Relaxed structures: CdZnTe2

Films of CdZnTe2 with (110) faces were cut to different thicknesses. Each has the bulk's composition, and bare surfaces. The in-plane lattice was held at the bulk's, and all atoms relaxed.

The (110) surface of CdZnTe2 (I-42d), 4.4 Å film, relaxed in PBEsol (GPAW):
8
Lattice="7.6431 0 0 -2.4891 7.2265 0 0 0 15.4253" pbc="T T F"
Te 0.303 2.625 6.245
Te 2.695 6.14 6.463
Zn 2.369 3.721 7.342
Cd 7.473 0.16 7.393
Cd 6.228 3.773 8.032
Zn 3.614 0.108 8.084
Te 3.94 2.527 8.962
Te -0.941 6.238 9.18

The (110) surface of CdZnTe2 (I-42d), 6.7 Å film, relaxed in PBEsol (GPAW):
12
Lattice="7.6431 0 0 -2.4891 7.2265 0 0 0 17.6443" pbc="T T F"
Te 0.111 2.762 6.329
Te 2.498 6.243 6.516
Cd 7.424 0.148 7.106
Zn 2.353 3.739 7.096
Te 3.982 2.511 8.678
Cd -0.994 3.435 8.822
Zn 1.547 7.074 8.822
Te -0.99 6.257 8.966
Zn 7.451 0.171 10.549
Cd 2.366 3.772 10.538
Te 2.642 6.445 11.128
Te 0.002 2.609 11.315

The (110) surface of CdZnTe2 (I-42d), 8.9 Å film, relaxed in PBEsol (GPAW):
16
Lattice="7.6431 0 0 -2.4891 7.2265 0 0 0 19.8633" pbc="T T F"
Te 0.126 2.774 6.282
Te 2.51 6.237 6.457
Cd 7.375 0.205 7.18
Zn 2.307 3.774 7.204
Cd -1.094 3.533 8.66
Zn 1.456 7.126 8.663
Te 3.912 2.552 8.806
Te -1.042 6.318 9.022
Te 2.779 6.318 10.841
Te 0.091 2.552 11.057
Cd 2.728 3.533 11.204
Zn -2.366 7.126 11.201
Cd 3.553 0.205 12.683
Zn 6.129 3.774 12.659
Te -1.312 6.237 13.407
Te 3.948 2.774 13.581

The (110) surface of CdZnTe2 (I-42d), 11.1 Å film, relaxed in PBEsol (GPAW):
20
Lattice="7.6431 0 0 -2.4891 7.2265 0 0 0 22.0824" pbc="T T F"
Te 0.075 2.809 6.299
Te 2.469 6.265 6.505
Cd 7.356 0.224 7.135
Zn 2.279 3.785 7.172
Te 3.903 2.555 8.739
Cd -1.102 3.527 8.725
Zn 1.452 7.134 8.746
Te -1.052 6.321 8.95
Te 2.731 6.358 10.946
Cd 2.663 3.552 11.041
Zn -2.397 7.161 11.041
Te 0.031 2.574 11.136
Te -1.165 6.162 13.132
Te 4.01 2.704 13.343
Zn -1.118 3.531 13.337
Cd 1.46 7.119 13.357
Cd 7.338 0.199 14.947
Zn 2.318 3.839 14.91
Te 0.035 2.852 15.577
Te 2.522 6.241 15.783
